Relaxed structures: La2RuP

In La2RuP, every La atom was replaced by Sc, Y or Lu. Each began in the structure of La2RuP, and the atoms and the lattice relaxed within its symmetry.

La2RuP (Amm2), relaxed in LDA (VASP):
{"group": "Amm2", "cell": {"a": 4.104, "b": 4.182, "c": 10.396}, "sites": [["La", "2a", 0, 0, 0.0047], ["La", "2b", 0.5, 0, 0.7239], ["P", "2b", 0.5, 0, 0.4278], ["Ru", "2a", 0, 0, 0.294]]}

La2RuP (Amm2), relaxed in BEEF-vdW (VASP):
{"group": "Amm2", "cell": {"a": 4.21, "b": 4.233, "c": 10.872}, "sites": [["La", "2a", 0, 0, 0.9999], ["La", "2b", 0.5, 0, 0.7254], ["P", "2b", 0.5, 0, 0.4297], ["Ru", "2a", 0, 0, 0.2954]]}

La2RuP (Amm2), relaxed in r2SCAN (our DFT code):
{"group": "Amm2", "cell": {"a": 4.181, "b": 4.233, "c": 10.862}, "sites": [["La", "2a", 0, 0, 0.9996], ["La", "2b", 0.5, 0, 0.726], ["P", "2b", 0.5, 0, 0.4277], ["Ru", "2a", 0, 0, 0.2971]]}

La2RuP (Amm2), relaxed in HSE06 (our DFT code):
{"group": "Amm2", "cell": {"a": 4.136, "b": 4.202, "c": 11.022}, "sites": [["La", "2a", 0, 0, 0.998], ["La", "2b", 0.5, 0, 0.7279], ["P", "2b", 0.5, 0, 0.4267], ["Ru", "2a", 0, 0, 0.2977]]}

La2RuP (Amm2), relaxed in HSEsol (our DFT code):
{"group": "Amm2", "cell": {"a": 4.104, "b": 4.186, "c": 10.798}, "sites": [["La", "2a", 0, 0, 0.9998], ["La", "2b", 0.5, 0, 0.727], ["P", "2b", 0.5, 0, 0.427], ["Ru", "2a", 0, 0, 0.2966]]}

Sc2RuP (Amm2), unstable to distortion according to a learned potential, relaxed in LDA (VASP):
{"group": "Amm2", "cell": {"a": 3.746, "b": 3.643, "c": 9.742}, "sites": [["P", "2b", 0.5, 0, 0.5596], ["Ru", "2a", 0, 0, 0.7146], ["Sc", "2a", 0, 0, 0.9968], ["Sc", "2b", 0.5, 0, 0.2786]]}

Sc2RuP (Amm2), unstable to distortion according to a learned potential, relaxed in BEEF-vdW (VASP):
{"group": "Amm2", "cell": {"a": 3.816, "b": 3.719, "c": 9.957}, "sites": [["P", "2b", 0.5, 0, 0.5588], ["Ru", "2a", 0, 0, 0.7139], ["Sc", "2a", 0, 0, 0.9975], ["Sc", "2b", 0.5, 0, 0.2793]]}

Sc2RuP (Amm2), unstable to distortion according to a learned potential, relaxed in r2SCAN (our DFT code):
{"group": "Amm2", "cell": {"a": 3.78, "b": 3.733, "c": 9.937}, "sites": [["P", "2b", 0.5, 0, 0.5605], ["Ru", "2a", 0, 0, 0.7132], ["Sc", "2a", 0, 0, 0.9971], ["Sc", "2b", 0.5, 0, 0.2788]]}

Sc2RuP (Amm2), unstable to distortion according to a learned potential, relaxed in HSE06 (our DFT code):
{"group": "Amm2", "cell": {"a": 3.735, "b": 3.755, "c": 9.966}, "sites": [["P", "2b", 0.5, 0, 0.4391], ["Ru", "2a", 0, 0, 0.2879], ["Sc", "2a", 0, 0, 0.0026], ["Sc", "2b", 0.5, 0, 0.7208]]}

Sc2RuP (Amm2), unstable to distortion according to a learned potential, relaxed in HSEsol (our DFT code):
{"group": "Amm2", "cell": {"a": 3.723, "b": 3.707, "c": 9.882}, "sites": [["P", "2b", 0.5, 0, 0.5608], ["Ru", "2a", 0, 0, 0.7125], ["Sc", "2a", 0, 0, 0.9975], ["Sc", "2b", 0.5, 0, 0.2789]]}

Y2RuP (Amm2), relaxed in LDA (VASP):
{"group": "Amm2", "cell": {"a": 3.909, "b": 3.927, "c": 10.283}, "sites": [["P", "2b", 0.5, 0, 0.434], ["Ru", "2a", 0, 0, 0.291], ["Y", "2a", 0, 0, 0.002], ["Y", "2b", 0.5, 0, 0.7233]]}

Y2RuP (Amm2), relaxed in BEEF-vdW (VASP):
{"group": "Amm2", "cell": {"a": 3.997, "b": 3.992, "c": 10.527}, "sites": [["P", "2b", 0.5, 0, 0.5649], ["Ru", "2a", 0, 0, 0.7088], ["Y", "2a", 0, 0, 0.9987], ["Y", "2b", 0.5, 0, 0.2772]]}

Y2RuP (Amm2), relaxed in r2SCAN (our DFT code):
{"group": "Amm2", "cell": {"a": 3.967, "b": 4.001, "c": 10.54}, "sites": [["P", "2b", 0.5, 0, 0.4332], ["Ru", "2a", 0, 0, 0.2921], ["Y", "2a", 0, 0, 0.0013], ["Y", "2b", 0.5, 0, 0.7238]]}

Y2RuP (Amm2), relaxed in HSE06 (our DFT code):
{"group": "Amm2", "cell": {"a": 3.932, "b": 3.994, "c": 10.568}, "sites": [["P", "2b", 0.5, 0, 0.4325], ["Ru", "2a", 0, 0, 0.2923], ["Y", "2a", 0, 0, 0.001], ["Y", "2b", 0.5, 0, 0.7245]]}

Y2RuP (Amm2), relaxed in HSEsol (our DFT code):
{"group": "Amm2", "cell": {"a": 3.903, "b": 3.961, "c": 10.464}, "sites": [["P", "2b", 0.5, 0, 0.4326], ["Ru", "2a", 0, 0, 0.2919], ["Y", "2a", 0, 0, 0.0013], ["Y", "2b", 0.5, 0, 0.7246]]}

Lu2RuP (Amm2), unstable to distortion according to a learned potential, relaxed in LDA (VASP):
{"group": "Amm2", "cell": {"a": 3.838, "b": 3.826, "c": 10.032}, "sites": [["Lu", "2a", 0, 0, 0.9967], ["Lu", "2b", 0.5, 0, 0.2784], ["P", "2b", 0.5, 0, 0.5627], ["Ru", "2a", 0, 0, 0.7117]]}

Lu2RuP (Amm2), unstable to distortion according to a learned potential, relaxed in BEEF-vdW (VASP):
{"group": "Amm2", "cell": {"a": 3.923, "b": 3.92, "c": 10.302}, "sites": [["Lu", "2a", 0, 0, 0.9973], ["Lu", "2b", 0.5, 0, 0.279], ["P", "2b", 0.5, 0, 0.5627], ["Ru", "2a", 0, 0, 0.7106]]}

Lu2RuP (Amm2), unstable to distortion according to a learned potential, relaxed in r2SCAN (our DFT code):
{"group": "Amm2", "cell": {"a": 3.886, "b": 3.898, "c": 10.245}, "sites": [["Lu", "2a", 0, 0, 0.0028], ["Lu", "2b", 0.5, 0, 0.7217], ["P", "2b", 0.5, 0, 0.4365], ["Ru", "2a", 0, 0, 0.2894]]}

Lu2RuP (Amm2), unstable to distortion according to a learned potential, relaxed in HSE06 (our DFT code):
{"group": "Amm2", "cell": {"a": 3.849, "b": 3.951, "c": 10.331}, "sites": [["Lu", "2a", 0, 0, 0.0029], ["Lu", "2b", 0.5, 0, 0.7221], ["P", "2b", 0.5, 0, 0.4349], ["Ru", "2a", 0, 0, 0.2905]]}

Lu2RuP (Amm2), unstable to distortion according to a learned potential, relaxed in HSEsol (our DFT code):
{"group": "Amm2", "cell": {"a": 3.819, "b": 3.91, "c": 10.225}, "sites": [["Lu", "2a", 0, 0, 0.003], ["Lu", "2b", 0.5, 0, 0.7223], ["P", "2b", 0.5, 0, 0.4351], ["Ru", "2a", 0, 0, 0.29]]}

Lu2RuP (Amm2), held on the lattice of La2RuP, relaxed in PBEsol (our DFT code):
{"group": "Amm2", "cell": {"a": 4.124, "b": 4.2, "c": 10.567}, "sites": [["Lu", "2a", 0, 0, 0.9985], ["Lu", "2b", 0.5, 0, 0.7252], ["P", "2b", 0.5, 0, 0.4286], ["Ru", "2a", 0, 0, 0.298]]}

Lu2RuP (Amm2), held on the lattice of La2RuP, relaxed in LDA (VASP):
{"group": "Amm2", "cell": {"a": 4.104, "b": 4.182, "c": 10.396}, "sites": [["Lu", "2a", 0, 0, 0.9991], ["Lu", "2b", 0.5, 0, 0.7248], ["P", "2b", 0.5, 0, 0.4297], ["Ru", "2a", 0, 0, 0.2968]]}

Lu2RuP (Amm2), held on the lattice of La2RuP, relaxed in BEEF-vdW (VASP):
{"group": "Amm2", "cell": {"a": 4.21, "b": 4.233, "c": 10.871}, "sites": [["Lu", "2a", 0, 0, 0.9965], ["Lu", "2b", 0.5, 0, 0.7265], ["P", "2b", 0.5, 0, 0.4299], ["Ru", "2a", 0, 0, 0.2975]]}

Lu2RuP (Amm2), held on the lattice of La2RuP, relaxed in r2SCAN (our DFT code):
{"group": "Amm2", "cell": {"a": 4.181, "b": 4.233, "c": 10.862}, "sites": [["Lu", "2a", 0, 0, 0.9954], ["Lu", "2b", 0.5, 0, 0.7276], ["P", "2b", 0.5, 0, 0.428], ["Ru", "2a", 0, 0, 0.2994]]}

Lu2RuP (Amm2), held on the lattice of La2RuP, relaxed in HSE06 (our DFT code):
{"group": "Amm2", "cell": {"a": 4.136, "b": 4.201, "c": 11.024}, "sites": [["Lu", "2a", 0, 0, 0.9946], ["Lu", "2b", 0.5, 0, 0.7288], ["P", "2b", 0.5, 0, 0.4273], ["Ru", "2a", 0, 0, 0.2997]]}

Lu2RuP (Amm2), held on the lattice of La2RuP, relaxed in HSEsol (our DFT code):
{"group": "Amm2", "cell": {"a": 4.104, "b": 4.185, "c": 10.804}, "sites": [["Lu", "2a", 0, 0, 0.9961], ["Lu", "2b", 0.5, 0, 0.7277], ["P", "2b", 0.5, 0, 0.4277], ["Ru", "2a", 0, 0, 0.2989]]}
